Magnetic moments of DyCrSe3 (Pnma)

The starting structure is Materials Project mp-1212890.

VASP relaxed the atoms and the lattice in PBE, with PBE PAW potentials (Cr_pv, Se, Dy_3), a 520 eV cutoff, Gaussian smearing of 0.05 eV and 3×6×2 k-points along the computed cell's own vectors. The spins are collinear and spin–orbit coupling is left out, so no moment has an orbital part. An atom's moment is the part within a sphere round it, so the atoms' moments needn't add up to the cell's. In a test, such moments on V to Ni lay typically 0.2 to 0.4 μB from measured ordered moments. In a test, a search of spin orders like the one below ended with antiparallel spins for three in four known antiferromagnets, and with parallel ones for seven in eight ferromagnets.

Computing times, on virtual CPUs of a shared Intel Xeon server
Method | k-points | Work | Runs | Total CPU time
PBE (VASP) | 3×6×2 | 1 cell of 20 atoms, relaxed | 7 | 3.8 h
A total includes any relaxation, mostly from another method's geometry, and further runs for band edges, spin states, other properties or references, whose cells and meshes can differ.

The 4f electrons of Dy are frozen in the core, as in Dy³⁺, so no computed moment includes theirs. By Hund's rules the free ion has 10 μB, from spin and orbit together, and a crystal's field can lower that. The PBE formation energy is against the pure elements, each relaxed by the same method. It includes the fitted corrections of Wang et al. (2021) that the Materials Project uses: −0.472 eV for each Se. In a test on known compounds, such values lay typically 0.05 eV per atom from measured enthalpies, and over 0.18 in one case of ten. It doesn't show whether the crystal is stable against other compounds.

The crystal is orthorhombic (Pnma). Its 20-atom cell in extended XYZ format, in Å:
20
Lattice="8.381 0 0 0 3.8756 0 0 0 13.2071" pbc="T T T"
Cr 5.608 0.969 12.612
Cr 2.773 2.907 0.595
Cr 6.964 2.907 6.009
Cr 1.417 0.969 7.198
Se 4.163 0.969 1.426
Se 4.218 2.907 11.781
Se 0.027 2.907 8.03
Se 8.354 0.969 5.177
Se 5.458 0.969 6.788
Se 2.923 2.907 6.419
Se 7.114 2.907 0.184
Se 1.267 0.969 13.023
Se 6.725 0.969 10.35
Se 1.656 2.907 2.857
Se 5.847 2.907 3.746
Se 2.535 0.969 9.461
Dy 7.821 0.969 2.299
Dy 0.56 2.907 10.908
Dy 4.75 2.907 8.902
Dy 3.631 0.969 4.305

Spin moments in μB, without the 4f electrons of Dy, in the same order of atoms:
PBE: 2.93 2.93 2.93 2.93 −0.09 −0.09 −0.09 −0.09 −0.04 −0.04 −0.04 −0.04 −0.03 −0.03 −0.03 −0.03 0.03 0.03 0.03 0.03

Net spin moment of the 20-atom cell, without the 4f electrons of Dy: PBE gives 11.99 μB
Formation energy: PBE gives −1.444 eV/atom
Volume: PBE gives 21.45 Å³ per atom

In PBE the state given has parallel spins, and a gap at the computed k-points. Its spins started with sizes of 4 μB on Cr. The crystal was first relaxed from a start with parallel spins, and two other patterns of signs were then tried at that geometry. The first state is the one given. The nearest other had antiparallel spins that cancel, and lay within 1 meV per atom of Cr of it, above or below. So small a difference leaves the true order open. The relaxation kept the symmetry of the atoms and their starting spins. Any distortions of under 0.02 Å were then averaged out.